Crystal record: LaYSc2O6 (I-42m)

LaYSc2O6 was built from LaAlO3 (R-3c) by replacing Al by Ti, then replacing Ti by Ga, then relaxing it anew from a structure of space group I4/mcm, then replacing 50% of the La by Y in an ordered pattern, then replacing Ga by Sc.

Method
PBEsol: plane-wave DFT (VASP), gave the structure
PET-OMat-S: machine-learned potential, relaxed for itself

Computing times, on virtual CPUs of a shared server
Method | k-points | One run
PBEsol (VASP) | 8×8×8 | 3.5 min on 2 CPUs
PET-OMat-S | n/a | under 1 s on 1 CPU
One run is the wall time to compute the 10-atom cell from scratch, at fixed geometry with those k-points, plus any analysis of its bands, orbitals and charges, which differs between methods.

A machine-learned potential finds that this structure, once disturbed, distorts and gains at least 96 meV per atom.

Structure
The crystal is tetragonal (I-42m). Its primitive cell in fractional coordinates:
a, b, c = 5.633, 5.633, 5.633 Å; α, β, γ = 120.42°, 120.42°, 89.27°
O 0.8163 0.3163 0.162
O 0.1543 0.6543 0.838
O 0.3457 0.1837 0.5
O 0.6837 0.8457 0.5
O 0.75 0.75 0
O 0.25 0.25 0
Sc 0 0 0
Sc 0.5 0.5 0
Y 0.75 0.25 0.5
La 0.25 0.75 0.5

La has 8 O at 2.51 to 2.80 Å; Y has 4 O at 2.31 Å; Sc has 6 O at 2.00 to 2.08 Å.

Properties
Property | Method and value
Band gap (eV) | PBEsol gives 3.23
Formation energy (eV/atom) | PBEsol gives −3.537
Volume per atom (Å³) | PBEsol gives 12.56, PET-OMat-S gives 13.01
Harmonic-mean electron mass (m_e) | PBEsol gives 0.982

In PBEsol the gap is direct; the valence edge is mainly O p; the conduction edge is mainly Y d and La d.

Stability
At 0 K, PET-OMat-S finds it unstable, with imaginary vibration at the zone centre (down to 214i cm⁻¹).